Crystal record: Sn3S2Se2Te2 (P-3m1)

Sn3S2Se2Te2 was modelled from Hf3S2Se2Te2 (P3m1; itself made from HfSe2 by substitution) by replacing Hf by Sn, then rearranging the Se and Te atoms into a pattern of space group P3m1.

Method
r2SCAN+D3(BJ): meta-GGA DFT (VASP), gave the structure
HSE06+D3(BJ): hybrid DFT (VASP), at the r2SCAN+D3(BJ) geometry
rev-vdW-DF2: plane-wave DFT (VASP), relaxed for itself

Computing times, on virtual CPUs of a shared Intel Xeon server
Method | k-points | One run
r2SCAN+D3(BJ) (VASP) | 9×9×1 | not given
r2SCAN+D3(BJ) (GPAW) | 9×9×1 | 20 min on 8 CPUs
rev-vdW-DF2 (VASP) | 9×9×1 | not given
r2SCAN-L (VASP) | 9×9×1 | not given
HSE06+D3(BJ) (VASP) | 8×8×1 | not given
One run is the wall time to compute the 18-atom cell from scratch, at fixed geometry with those k-points, plus any analysis of its bands, orbitals and charges, which differs between methods. HSE06+D3(BJ) (VASP) takes its exact exchange from every second k-point along each axis.

The formation energy's elemental references include the S8 molecule. HSE06+D3(BJ) tends to make a metal's bands too wide and its moments too large, so a GGA is often nearer to measurement. The density of states is a broadened average over interpolated bands, and can be 20% or more from the value at the Fermi level itself.

Structure
{"space_group": "P-3m1 (No. 164)", "abc_angstrom": [3.856, 3.856, 37.935], "angles": [90, 90, 120], "sites": [["S", "2d", 0.6667, 0.3333, 0.3686], ["S", "2d", 0.3333, 0.6667, 0.1186], ["Se", "2d", 0.3333, 0.6667, 0.2922], ["Te", "2d", 0.6667, 0.3333, 0.2019], ["Se", "2d", 0.6667, 0.3333, 0.0404], ["Te", "2d", 0.3333, 0.6667, 0.4546], ["Sn", "2c", 0, 0, 0.4059], ["Sn", "2c", 0, 0, 0.0814], ["Sn", "2c", 0, 0, 0.2509]]}

Stability
In r2SCAN+D3(BJ) another ordering, of space group P3m1, lies 6 meV/atom lower.

Properties
Method | Formation energy (eV/atom) | Volume per atom (Å³) | Density of states within 0.4 eV of E_F (states/eV per atom)
r2SCAN+D3(BJ) | −0.326 | 27.14 | 0.23
HSE06+D3(BJ) | n/a | n/a | 0.16
rev-vdW-DF2 | −0.269 | 26.87 | 0.36

It has no band gap in r2SCAN+D3(BJ). It has none in HSE06+D3(BJ) either.